Computed properties of NaCaCdInBr6 (R3)

NaCaCdInBr6 was built from NaCa2InBr6 (R3) by replacing 50% of the Ca by Cd in an ordered pattern.

Structure relaxed by r2SCAN in a DFT program. Relaxed separately: the hybrid HSE06 and PBEsol.

Computing times, on virtual CPUs of a shared Intel Xeon server
Method | k-points | One run
r2SCAN | 5×5×5 | 5.7 min on 1 CPU
PBEsol | 5×5×5 | 2.8 min on 1 CPU
r2SCAN+rVV10 | 5×5×5 | 2.3 min on 1 CPU
r2SCANh | 2×2×2 | 2.3 min on 1 CPU
HSE06 | 2×2×2 | 1.7 min on 1 CPU
One run is the wall time to compute the 10-atom cell from scratch, at fixed geometry with those k-points, plus any analysis of its bands, orbitals and charges, which differs between methods. Semilocal runs correct the energies, forces and stresses of r2SCANh and HSE06 for a coarse k-mesh, and a single run's time leaves them out.

The formation energy's elemental references include the Br2 molecule. The HSE06 k-mesh is coarse, which can put its gap about 0.05 eV off.

data_NaCaCdInBr6
_symmetry_space_group_name_H-M 'R3'
_symmetry_Int_Tables_number 146
_cell_length_a 7.585
_cell_length_b 7.585
_cell_length_c 19.306
_cell_angle_alpha 90
_cell_angle_beta 90
_cell_angle_gamma 120
loop_
_atom_site_label
_atom_site_fract_x
_atom_site_fract_y
_atom_site_fract_z
Na1 0 0 0.9986
Cd1 0 0 0.2022
Ca1 0 0 0.6949
Br1 0.0403 0.3321 0.2746
Br2 0.3155 0.2464 0.1085
In1 0 0 0.4783

Na has 6 Br at 3.04 to 3.05 Å; Ca has 6 Br at 2.86 to 2.92 Å; Cd has 6 Br at 2.76 to 2.83 Å.

Property | Method and value
Band gap (eV) | r2SCAN gives 2.74, HSE06 gives 3.19, PBEsol gives 2.16
Formation energy (eV/atom) | r2SCAN gives −1.591, HSE06 gives −1.467, PBEsol gives −1.393
Volume per atom (Å³) | r2SCAN gives 32.06, HSE06 gives 32.61, PBEsol gives 31.10
Mean static permittivity | r2SCAN gives 11.3, PBEsol gives 11.0
Bulk modulus (GPa) | HSE06 gives 23, PBEsol gives 25
Harmonic-mean electron mass (m_e) | r2SCAN gives 0.664, PBEsol gives 0.661

In r2SCAN the gap is indirect; the valence edge is mainly Br p and In s.

At 0 K, r2SCAN finds no imaginary vibration at the zone centre. Its r2SCAN energy of mixing from NaCa2InBr6 and NaCd2InBr6 in the R3 structure is +4 meV/atom.